Crystal record: Zr2PdCu (P4/mmm)

This crystal was built from Sc2PdCu (P4/mmm) by replacing Sc by Zr.

How was it computed?
We optimised the atoms and lattice with plane-wave r2SCAN in our DFT code, keeping the symmetry. For comparison we relaxed it with the hybrid HSE06 (our DFT code), PBEsol (our DFT code) and the machine-learned potential MACE-MPA-0.

Computing times, on virtual CPUs of a shared AMD EPYC server
Method | k-points | One run
r2SCAN (our DFT code) | 11×11×6 | 30 s on 1 CPU
PBEsol (our DFT code) | 11×11×6 | 22 s on 1 CPU
MGGAC (VASP) | 11×11×6 | not given
r2SCAN+rVV10 (VASP) | 11×11×6 | not given
HSE06 (our DFT code) | 9×9×5 | 54 s on 2 CPUs
MACE-MPA-0 | n/a | under 1 s on 1 CPU
One run is the wall time to compute the 4-atom cell from scratch, at fixed geometry with those k-points, plus any analysis of its bands, orbitals and charges, which differs between methods.

A machine-learned potential finds that this structure, once disturbed, distorts and gains at least 6 meV per atom. The Fermi velocity is from interpolated bands, which at times puts it 10 to 20% too low. HSE06 tends to make a metal's bands too wide and its moments too large, so a GGA is often nearer to measurement. The density of states is a broadened average over interpolated bands, and can be 20% or more from the value at the Fermi level itself.

Where are the atoms?
The crystal is tetragonal, P4/mmm (No. 123), with a = 3.333 Å, c = 6.442 Å. Its sites are Zr 2g (0, 0, 0.258); Cu 1d (1/2, 1/2, 1/2); Pd 1c (1/2, 1/2, 0).

What is known of its stability?
At 0 K, r2SCAN finds no imaginary vibration at the zone centre, though MACE-MPA-0 finds it unstable, with imaginary vibration in a supercell of 16 atoms (down to 60i cm⁻¹).

What does the calculation predict?
Property | r2SCAN | HSE06 | PBEsol | MACE-MPA-0
Formation energy (eV/atom) | −0.358 | −0.378 | −0.368 | −0.350
Volume per atom (Å³) | 17.89 | 17.96 | 17.41 | 18.20
Bulk modulus (GPa) | n/a | 135 | 142 | 114
Density of states at E_F (states/eV per atom) | 1.04 | 0.72 | 1.07 | n/a
Shear modulus (GPa) | n/a | n/a | 27 | 25
Debye temperature from elasticity (K) | n/a | n/a | 233 | 224
Highest phonon at Γ (cm⁻¹) | 215 | n/a | 218 | 168
Mean Fermi velocity (10⁵ m/s) | 3.3 | 3.5 | 3.4 | n/a

It has no band gap in r2SCAN, and the states at the Fermi level are mainly Zr d. It has none in HSE06 either.